Relaxed structures: Ag4CuS2

Films of Ag4CuS2 with (0001) faces were cut to different thicknesses. Each has the bulk's composition, and bare surfaces. Indices refer to the conventional cell of the ordered crystal (R-3m). The in-plane lattice was held at the bulk's, and all atoms relaxed.

Ag4CuS2 (R-3m), relaxed in PBEsol (GPAW):
{"group": "R-3m", "cell": {"a": 4.449, "c": 21.311}, "sites": [["Ag", "6c", 0, 0, 0.2368], ["Ag", "6c", 0, 0, 0.369], ["Cu", "3a", 0, 0, 0], ["S", "6c", 0, 0, 0.107]]}

The (0001) surface of Ag4CuS2 (R-3m), 7.1 Å film, relaxed in r2SCAN (VASP):
7
Lattice="4.5196 0 0 -2.2598 3.9141 0 0 0 17.5387" pbc="T T F"
S 2.26 1.305 6.523
Ag 0 0 6.695
Ag 0 2.609 7.999
Cu 2.26 1.305 8.769
Ag 0 0 9.539
Ag 0 2.609 10.843
S 2.26 1.305 11.015

The (0001) surface of Ag4CuS2 (R-3m), 7.1 Å film, relaxed in PBEsol (GPAW):
7
Lattice="4.4492 0 0 -2.2246 3.8531 0 0 0 17.5387" pbc="T T F"
S 2.225 1.284 6.515
Ag 0 0 6.73
Ag 0 2.569 7.997
Cu 2.225 1.284 8.769
Ag 0 0 9.541
Ag 0 2.569 10.809
S 2.225 1.284 11.023

The (0001) surface of Ag4CuS2 (R-3m), 14.2 Å film, relaxed in PBEsol (GPAW):
14
Lattice="4.4492 0 0 -2.2246 3.8531 0 0 0 24.6361" pbc="T T F"
S 2.225 1.284 6.518
Ag 0 0 6.711
Ag 0 2.569 7.996
Cu 2.225 1.284 8.779
Ag 0 0 9.54
Ag 0 2.569 10.804
S 2.225 1.284 11.055
S 0 2.569 13.581
Ag 2.225 1.284 13.832
Ag 0 0 15.096
Cu 0 2.569 15.857
Ag 2.225 1.284 16.64
Ag 0 0 17.925
S 0 2.569 18.118

The (0001) surface of Ag4CuS2 (R-3m), 21.3 Å film, relaxed in r2SCAN (VASP):
21
Lattice="4.5196 0 0 -2.2598 3.9141 0 0 0 31.7335" pbc="T T F"
S 2.26 1.305 6.326
Ag 0 0 6.586
Ag 0 2.609 7.911
Cu 2.26 1.305 8.552
Ag 0 0 9.429
S 2.26 1.305 10.797
Ag 0 2.609 10.805
S 0 2.609 13.584
Ag 2.26 1.305 13.767
Ag 0 0 15.108
Cu 0 2.609 15.867
Ag 2.26 1.305 16.625
Ag 0 0 17.966
S 0 2.609 18.149
S 0 0 20.936
Ag 0 2.609 20.928
Ag 2.26 1.305 22.305
Cu 0 0 23.182
Ag 0 2.609 23.823
Ag 2.26 1.305 25.147
S 0 0 25.408

The (0001) surface of Ag4CuS2 (R-3m), 21.3 Å film, relaxed in PBEsol (GPAW):
21
Lattice="4.4492 0 0 -2.2246 3.8531 0 0 0 31.7335" pbc="T T F"
S 2.225 1.284 6.519
Ag 0 0 6.709
Ag 0 2.569 7.997
Cu 2.225 1.284 8.779
Ag 0 0 9.537
Ag 0 2.569 10.803
S 2.225 1.284 11.053
S 0 2.569 13.581
Ag 2.225 1.284 13.813
Ag 0 0 15.102
Cu 0 2.569 15.867
Ag 2.225 1.284 16.631
Ag 0 0 17.92
S 0 2.569 18.152
S 0 0 20.681
Ag 0 2.569 20.93
Ag 2.225 1.284 22.196
Cu 0 0 22.954
Ag 0 2.569 23.736
Ag 2.225 1.284 25.025
S 0 0 25.214
